Crystal record: ZrTiMo2S8 (Cm)

ZrTiMo2S8 was built from TiMoS4 (Pm; itself made from MoS2 by substitution) by replacing 50% of the Ti by Zr in an ordered pattern.

The geometry is from r2SCAN+D3(BJ) (our DFT code, 500 eV cutoff) under symmetry constraints. Values from rVV10 (our DFT code) and the hybrid HSE06+D3(BJ) (our DFT code) follow a separate relaxation.

Computing times, on virtual CPUs of a shared AMD EPYC server
Method | k-points | One run
r2SCAN+D3(BJ) (our DFT code) | 5×5×5 | 94 s on 1 CPU
rVV10 (our DFT code) | 5×5×5 | 58 s on 1 CPU
M11-L (VASP) | 5×5×5 | not given
SCAN (VASP) | 5×5×5 | not given
HSE12 (our DFT code) | 5×5×5 | 3.2 min on 4 CPUs
HSE06+D3(BJ) (our DFT code) | 5×5×5 | 2.5 min on 4 CPUs
One run is the wall time to compute the 12-atom cell from scratch, at fixed geometry with those k-points, plus any analysis of its bands, orbitals and charges, which differs between methods.

The formation energy's elemental references include the S8 molecule. HSE06+D3(BJ) (our DFT code): In tests on layered crystals, this functional made a layer's own lattice about 1% too small, and put the layers about 3% too close. HSE06+D3(BJ) tends to make a metal's bands too wide and its moments too large, so a GGA is often nearer to measurement. The density of states is a broadened average over interpolated bands, and can be 20% or more from the value at the Fermi level itself. The k-mesh alone can make changes of about 3% in the density of states, so its trend here is hardly resolved.

Method | Formation energy (eV/atom) | Volume per atom (Å³) | Bulk modulus (GPa) | Density of states within 0.4 eV of E_F (states/eV per atom)
r2SCAN+D3(BJ) | −1.195 | 19.00 | n/a | 0.54
rVV10 | −1.092 | 19.55 | 51 | 0.62
HSE06+D3(BJ) | −1.180 | 17.76 | 59 | n/a

It has no band gap in r2SCAN+D3(BJ), and the states at the Fermi level are mainly Mo d and S p.

At 0 K, r2SCAN+D3(BJ) finds no imaginary vibration at the zone centre. Its r2SCAN+D3(BJ) energy of mixing from TiMoS4 and ZrMoS4 in the Pm structure is +6 meV/atom.

data_ZrTiMo2S8
_symmetry_space_group_name_H-M 'Cm'
_symmetry_Int_Tables_number 8
_cell_length_a 11.593
_cell_length_b 6.568
_cell_length_c 7.156
_cell_angle_alpha 90
_cell_angle_beta 123.19
_cell_angle_gamma 90
loop_
_atom_site_label
_atom_site_fract_x
_atom_site_fract_y
_atom_site_fract_z
S1 0.3252 0.26 0.7401
S2 0.0005 0.2405 0.2606
S3 0.0871 0 0.7537
S4 0.5872 0 0.7425
S5 0.7613 0 0.2582
S6 0.2539 0 0.2482
Zr1 0.4979 0 0.0009
Ti1 0.9942 0 0.0016
Mo1 0.2515 0.2558 0.0008